Crystal record: Ge3SnTe4 (I-42m)

Ge3SnTe4 was derived from Cd3SnTe4 (I-42m) by replacing Cd by Ge.

How was it computed?
Structure relaxed by PBEsol in our DFT code. Relaxed separately: r2SCAN (our DFT code).

Computing times, on virtual CPUs of a shared AMD EPYC server
Method | k-points | One run
PBEsol (our DFT code) | 8×8×8 | 69 s on 1 CPU
r2SCAN (our DFT code) | 8×8×8 | 97 s on 1 CPU
MGGAC (VASP) | 8×8×8 | not given
HSE06 (VASP) | 4×4×4 | not given
One run is the wall time to compute the 8-atom cell from scratch, at fixed geometry with those k-points, plus any analysis of its bands, orbitals and charges, which differs between methods.

The cell's proportions changed by 92% as it relaxed. A machine-learned potential finds that this structure, once disturbed, distorts and gains at least 200 meV per atom. The density of states is a broadened average over interpolated bands, and can be 20% or more from the value at the Fermi level itself.

Where are the atoms?
The crystal is tetragonal (I-42m). Its primitive cell in POSCAR format:
Ge3SnTe4
1.0
-3.8138 3.8138 3.9694
3.8138 -3.8138 3.9694
3.8138 3.8138 -3.9694
Ge Sn Te
3 1 4
Direct
0 0 0
0.25 0.75 0.5
0.75 0.25 0.5
0.5 0.5 0
0.9165 0.3868 0
0.6132 0.6132 0.5297
0.3868 0.9165 0
0.0835 0.0835 0.4703

What does the calculation predict?
Property | PBEsol | r2SCAN
Formation energy (eV/atom) | 0.117 | 0.174
Volume per atom (Å³) | 28.87 | 31.88
Density of states at E_F (states/eV per atom) | 0.45 | 0.38
Highest phonon at Γ (cm⁻¹) | 152 | 144

It has no band gap in PBEsol, and the states at the Fermi level are mainly Te p and Ge p. The machine-learned potential PET-OMat-S has no result, as it relaxes the crystal to another structure.

What is known of its stability?
The polar vibrations of monochalcogenides of Ge, Sn or Pb are sensitive to the pseudopotential, the basis and, with a narrow gap or none, the k-mesh. Under one functional, two programs can differ on them by tens of cm⁻¹, and even on whether the cell is stable, so a difference between methods needn't come from the functional. At 0 K, PBEsol finds it unstable, with imaginary vibration at the zone centre (down to 80i cm⁻¹). In PBEsol it is unstable against its elements.